Relaxed structures: LiPt

In LiPt, every Li atom was replaced by Ni or Cu. Each began in the structure of LiPt, and the atoms and the lattice relaxed within its symmetry.

LiPt (P-6m2), relaxed in WC (SIESTA):
{"group": "P-6m2", "cell": {"a": 2.728, "c": 4.214}, "sites": [["Li", "1b", 0, 0, 0.5], ["Pt", "1e", "2/3", "1/3", 0]]}

CuPt (P-6m2), relaxed in PBE (GPAW):
{"group": "P-6m2", "cell": {"a": 2.729, "c": 4.366}, "sites": [["Cu", "1b", 0, 0, 0.5], ["Pt", "1e", "2/3", "1/3", 0]]}

CuPt (P-6m2), relaxed in r2SCAN (GPAW):
{"group": "P-6m2", "cell": {"a": 2.713, "c": 4.315}, "sites": [["Cu", "1b", 0, 0, 0.5], ["Pt", "1e", "2/3", "1/3", 0]]}

CuPt (P-6m2), relaxed in WC (SIESTA):
{"group": "P-6m2", "cell": {"a": 2.693, "c": 4.315}, "sites": [["Cu", "1b", 0, 0, 0.5], ["Pt", "1e", "2/3", "1/3", 0]]}
